Monoclinic W2STe3 from first principles

The starting structure is that of WTe2 (Pmn2_1), with 1/4 of the Te replaced by S in one ordered arrangement.

Structure relaxed by r2SCAN+D3(BJ) in the program VASP. Also run on that structure: LDA (GPAW). Relaxed separately: rev-vdW-DF2 (VASP).

Computing times, on virtual CPUs of a shared Intel Xeon server
Method | k-points | One run
r2SCAN+D3(BJ) (VASP) | 5×10×2 | not given
r2SCAN+D3(BJ) (GPAW) | 5×10×2 | 16 min on 8 CPUs
rev-vdW-DF2 (VASP) | 5×10×2 | not given
LDA (GPAW) | 5×10×2 | 2.7 min on 4 CPUs
r2SCAN+rVV10 (VASP) | 5×10×2 | not given
One run is the wall time to compute the 12-atom cell from scratch, at fixed geometry with those k-points, plus any analysis of its bands, orbitals and charges, which differs between methods.

The formation energy's elemental references include the S8 molecule. The density of states is a broadened average over interpolated bands, and can be 20% or more from the value at the Fermi level itself.

The crystal is monoclinic (Pm). Its primitive cell in extended XYZ format, in Å:
12
Lattice="6.1341 0 0.2206 0 3.4066 0 0.5101 0 14.2032" pbc="T T T"
S 1.681 0 6.032
S 0.665 1.703 1.934
Te 5.272 1.703 13.093
Te 4.765 1.703 5.176
Te 2.267 0 12.366
Te 5.624 0 9.345
Te 3.747 0 1.89
Te 2.541 1.703 8.755
W 6.378 1.703 7.383
W 0.112 0 0.328
W 2.295 1.703 0.177
W 4.054 0 7.147

Method | Formation energy (eV/atom) | Volume per atom (Å³) | Density of states within 0.4 eV of E_F (states/eV per atom)
r2SCAN+D3(BJ) | −0.255 | 24.70 | 0.21
rev-vdW-DF2 | −0.225 | 24.75 | 0.27
LDA | n/a | n/a | 0.28

It has no band gap in r2SCAN+D3(BJ), and the states at the Fermi level are mainly W d and Te p.